Relaxed structures: As2O3

In As2O3, one As atom in 12 was replaced by Ge, Sn or Pb. All runs used one cell of 30 atoms, in which the atoms and the lattice relaxed.

As2O3 (C2), relaxed in r2SCAN+D3(BJ):
{"group": "C2", "cell": {"a": 8.423, "b": 4.48, "c": 5.225, "beta": 122.07}, "sites": [["As", "4c", 0.2186, 0.2017, 0.1851], ["O", "2a", 0, 0.0052, 0], ["O", "4c", 0.1537, 0.4039, 0.8432]]}

As2O3 (C2), relaxed in rVV10:
{"group": "C2", "cell": {"a": 8.572, "b": 4.562, "c": 5.148, "beta": 121.03}, "sites": [["As", "4c", 0.2162, 0.2026, 0.1891], ["O", "2a", 0, 0.0016, 0], ["O", "4c", 0.1528, 0.4048, 0.8352]]}

As2O3 (C2), relaxed in HSE06+D3(BJ):
{"group": "C2", "cell": {"a": 8.422, "b": 4.479, "c": 5.085, "beta": 121.01}, "sites": [["As", "4c", 0.2159, 0.2004, 0.1872], ["O", "2a", 0, 0.0075, 0], ["O", "4c", 0.1574, 0.4041, 0.8443]]}

Ge substituting for As in As2O3 (C2), 1 in 12, spin-polarized, relaxed in r2SCAN+D3(BJ):
30
Lattice="6.6962 1.6052 -4.4405 -6.8684 1.6418 -4.2652 -0.0332 8.4494 0.2429" pbc="T T T"
O -1.117 10.288 -7.805
O 0.874 3.582 -7.314
As 2.159 4.773 -7.166
O -1.554 7.802 -7.176
As -0.222 8.961 -7.019
As 2.128 1.657 -4.474
Ge 6.598 1.662 -4.404
As 4.33 5.908 -4.408
O -3.647 2.83 -4.259
O 0.797 2.81 -4.306
O 5.303 2.875 -4.328
As -4.63 5.889 -4.261
As -0.12 5.888 -4.314
O 3.027 7.081 -4.165
As -2.36 10.117 -4.191
O -5.995 6.997 -4.089
O -1.465 7.024 -4.147
O 3.447 4.546 -3.646
O -5.458 4.506 -3.476
O -0.976 4.523 -3.532
O -3.234 8.76 -3.416
O 1.228 8.769 -3.406
O 3.066 2.039 -2.977
O -1.415 2.017 -2.912
As -0.082 3.171 -2.767
As 4.364 3.236 -2.838
O -3.704 6.27 -2.753
O 0.793 6.258 -2.796
As -2.359 7.414 -2.623
As 2.119 7.417 -2.639

Ge substituting for As in As2O3 (C2), 1 in 12, spin-polarized, relaxed in rVV10:
30
Lattice="6.8164 1.7081 -4.4086 -7.0301 1.7482 -4.2921 -0.0366 8.5808 0.0885" pbc="T T T"
O -1.195 10.589 -7.978
O 0.859 3.747 -7.318
As 2.154 4.977 -7.15
O -1.622 8.071 -7.242
As -2.575 5.11 -7.146
As -0.268 9.27 -7.122
As 4.394 6.07 -4.482
Ge 6.733 1.736 -4.446
O 5.422 2.998 -4.379
As -0.13 6.025 -4.398
As -2.429 10.35 -4.39
As 2.122 10.308 -4.391
O 0.815 2.931 -4.349
O -3.731 2.972 -4.314
As -4.731 6.013 -4.346
O -1.5 7.198 -4.293
O 3.061 7.269 -4.253
O -6.117 7.163 -4.242
O 3.492 4.677 -3.696
O -1.03 4.654 -3.58
O -3.337 8.966 -3.603
O -5.606 4.646 -3.49
O 1.206 8.982 -3.51
O 3.138 2.122 -2.957
O -1.458 2.099 -2.915
As -0.104 3.289 -2.777
O -3.782 6.446 -2.811
O 0.78 6.421 -2.829
As -2.419 7.633 -2.74
As 2.122 7.621 -2.692

Ge substituting for As in As2O3 (C2), 1 in 12, spin-polarized, relaxed in HSE06+D3(BJ):
30
Lattice="6.7072 1.6729 -4.408 -6.866 1.7129 -4.2127 -0.0374 8.4514 0.1067" pbc="T T T"
O -1.102 10.412 -7.816
O 0.9 3.728 -7.258
O -1.547 7.932 -7.196
As 2.175 4.923 -7.135
As -0.222 9.087 -7.03
As 4.327 5.958 -4.46
Ge 6.598 1.7 -4.359
O 0.796 2.846 -4.282
O 5.315 2.915 -4.299
As -4.64 5.946 -4.297
As -0.123 5.938 -4.348
As -2.363 10.159 -4.286
As 2.088 10.151 -4.334
O -3.637 2.871 -4.235
O -1.459 7.073 -4.179
O 3.034 7.131 -4.21
O -5.999 7.048 -4.113
O 3.458 4.603 -3.693
O -0.96 4.583 -3.552
O -5.444 4.565 -3.508
O -3.223 8.818 -3.489
O 1.243 8.828 -3.482
O 3.069 2.121 -2.973
O -1.41 2.094 -2.896
O 0.802 6.33 -2.857
As -0.083 3.244 -2.766
As 4.357 3.319 -2.845
O -3.701 6.34 -2.815
As -2.365 7.482 -2.682
As 2.121 7.487 -2.707

Sn substituting for As in As2O3 (C2), 1 in 12, spin-polarized, relaxed in r2SCAN+D3(BJ):
30
Lattice="6.8393 1.6772 -4.5724 -6.8229 1.5939 -4.142 0.0361 8.4591 0.2212" pbc="T T T"
O -0.948 10.261 -7.584
O 1.168 3.679 -7.358
O -1.343 7.691 -7.189
As -0.063 8.893 -6.938
O 5.303 2.951 -4.5
As 4.433 5.893 -4.508
As -2.236 1.658 -4.383
O 0.856 2.818 -4.361
As -0.009 5.9 -4.324
As 2.23 10.127 -4.322
O -3.534 2.842 -4.215
As -4.57 5.955 -4.191
O 3.176 7.124 -4.246
O -1.351 7.043 -4.123
O -5.932 7.051 -3.907
O 3.507 4.596 -3.695
O -0.854 4.554 -3.499
O 1.373 8.796 -3.462
O -5.354 4.532 -3.447
O -3.085 8.788 -3.333
O 3.137 2.067 -3.065
As 4.464 3.248 -2.97
O -1.293 2.032 -2.885
As 0.05 3.181 -2.788
O 0.946 6.29 -2.834
As -4.425 3.199 -2.678
O -3.58 6.284 -2.7
As 2.284 7.447 -2.719
As -2.229 7.412 -2.595
Sn -0.04 8.401 0.059

Sn substituting for As in As2O3 (C2), 1 in 12, spin-polarized, relaxed in rVV10:
30
Lattice="6.9991 1.7723 -4.5831 -6.9713 1.6331 -4.154 0.068 8.5552 0.1275" pbc="T T T"
O -0.913 10.489 -7.442
O 1.265 3.857 -7.322
O -1.358 7.807 -7.265
As -0.049 9.012 -6.928
As 4.565 5.999 -4.632
O 5.468 2.986 -4.535
As 2.295 10.313 -4.474
O 0.851 2.921 -4.406
As 0.022 5.978 -4.373
O 3.301 7.283 -4.39
O -3.582 2.918 -4.303
As -4.691 6.111 -4.327
As -2.209 10.235 -4.279
O -1.325 7.184 -4.211
O -6.068 7.238 -3.956
O 3.59 4.678 -3.83
O -5.496 4.635 -3.609
O 1.417 8.946 -3.598
O -0.877 4.67 -3.461
O -3.156 8.908 -3.416
O 3.199 2.132 -3.084
As 4.568 3.333 -3.009
O -1.332 2.074 -2.859
O 1.042 6.397 -2.873
As 0.046 3.24 -2.77
O -3.643 6.34 -2.805
As 2.388 7.611 -2.816
As -4.501 3.345 -2.746
As -2.273 7.507 -2.656
Sn 0.037 8.386 0.037

Sn substituting for As in As2O3 (C2), 1 in 12, spin-polarized, relaxed in HSE06+D3(BJ):
30
Lattice="6.8519 1.7553 -4.5373 -6.8169 1.6633 -4.0842 0.0365 8.4602 0.076" pbc="T T T"
O -0.922 10.388 -7.568
O 1.189 3.847 -7.298
O -1.322 7.818 -7.222
As -0.05 9.009 -6.943
As 4.434 5.957 -4.579
O 5.307 2.987 -4.472
As -0.011 5.965 -4.382
As 2.235 10.164 -4.411
O 0.857 2.842 -4.343
O 3.196 7.194 -4.298
O -3.52 2.864 -4.192
As -4.574 6.02 -4.244
O -1.341 7.107 -4.158
As -2.19 10.143 -4.242
O -5.928 7.108 -3.933
O 3.514 4.672 -3.762
O -0.838 4.621 -3.56
O -5.335 4.59 -3.515
O 1.404 8.861 -3.502
O -3.061 8.849 -3.359
O 3.134 2.178 -3.04
As 4.453 3.358 -2.977
O -1.282 2.129 -2.855
O 0.961 6.355 -2.917
As 0.054 3.275 -2.8
O -3.571 6.341 -2.773
As 2.297 7.502 -2.784
As -4.42 3.289 -2.692
As -2.227 7.462 -2.645
Sn -0.065 8.356 -0.048

Pb substituting for As in As2O3 (C2), 1 in 12, relaxed in r2SCAN+D3(BJ):
30
Lattice="6.9102 1.6476 -4.6441 -6.8134 1.4947 -4.118 0.0777 8.4427 0.3443" pbc="T T T"
O -0.869 10.179 -7.529
O 1.27 3.594 -7.253
O -1.197 7.516 -7.254
As 2.475 4.774 -7.172
As -2.271 4.589 -7.059
As -0.03 8.815 -6.953
As 2.244 1.655 -4.605
O 5.349 3.028 -4.46
As 4.438 5.689 -4.459
As -2.245 1.674 -4.389
O 0.921 2.803 -4.326
As 0.024 5.803 -4.293
O 3.249 6.995 -4.263
O -3.518 2.845 -4.091
As -4.564 5.87 -4.082
O -1.309 6.952 -4.11
O -5.868 7.023 -3.793
O 1.459 8.707 -3.517
O -0.809 4.484 -3.407
O 3.539 4.536 -3.448
O -5.348 4.494 -3.273
O -3.025 8.721 -3.313
O 3.196 1.923 -3.111
O -1.236 1.925 -2.902
As 0.094 3.087 -2.755
O 1.001 6.234 -2.83
As 2.359 7.367 -2.748
O -3.513 6.219 -2.649
As -2.166 7.346 -2.572
Pb 0.151 8.47 -0.041

Pb substituting for As in As2O3 (C2), 1 in 12, relaxed in rVV10:
30
Lattice="7.2366 1.6847 -4.8556 -6.7717 1.3328 -3.8341 0.194 8.5598 0.5018" pbc="T T T"
O 1.719 3.578 -7.177
O -0.746 7.395 -7.1
O -0.434 10.2 -7.146
As -1.938 4.302 -6.851
As 0.415 8.739 -6.742
As 2.392 1.653 -4.741
O 5.55 3.061 -4.628
As 4.691 5.655 -4.467
O 1.064 2.839 -4.364
As -2.126 1.582 -4.272
O 3.511 7.024 -4.269
As 0.208 5.808 -4.175
O -3.398 2.815 -3.963
O -1.153 6.984 -3.961
As -4.461 5.917 -3.861
O -5.784 7.086 -3.457
O 1.686 8.779 -3.491
O 3.839 4.538 -3.316
O 3.407 1.833 -3.221
O -0.628 4.486 -3.206
O -5.271 4.481 -3.079
O -2.844 8.758 -2.975
O -1.039 1.833 -2.772
As 0.332 3.021 -2.684
O 1.252 6.268 -2.705
As 2.636 7.435 -2.698
O -3.355 6.172 -2.386
As -4.293 3.103 -2.337
As -1.959 7.299 -2.323
Pb 0.242 8.599 0.133

Pb substituting for As in As2O3 (C2), 1 in 12, relaxed in HSE06+D3(BJ):
30
Lattice="7.0609 1.7547 -4.6565 -6.799 1.4652 -3.9315 0.1543 8.4095 0.2501" pbc="T T T"
O -0.963 7.493 -7.422
O -0.666 10.204 -7.426
O 1.455 3.706 -7.152
As 2.661 4.864 -7.039
As 0.127 8.796 -6.917
As -2.154 4.578 -6.847
O 5.404 3.09 -4.458
As 4.464 5.617 -4.543
As -2.189 1.743 -4.286
O 1.003 2.845 -4.254
As 0.126 5.774 -4.257
O 3.352 6.973 -4.321
As 2.47 10.107 -4.32
O -1.203 6.929 -4.111
O -3.447 2.911 -3.897
As -4.478 5.845 -3.942
O -5.76 7.014 -3.646
O 1.619 8.727 -3.567
O 3.667 4.586 -3.354
O -0.686 4.515 -3.283
O -2.874 8.745 -3.333
O 3.288 1.968 -3.103
O -5.246 4.54 -3.007
O -1.139 1.951 -2.839
O 1.123 6.285 -2.848
As 2.499 7.386 -2.802
As 0.199 3.096 -2.681
O -3.373 6.27 -2.589
As -2.024 7.38 -2.583
Pb 0.148 8.408 -0.134
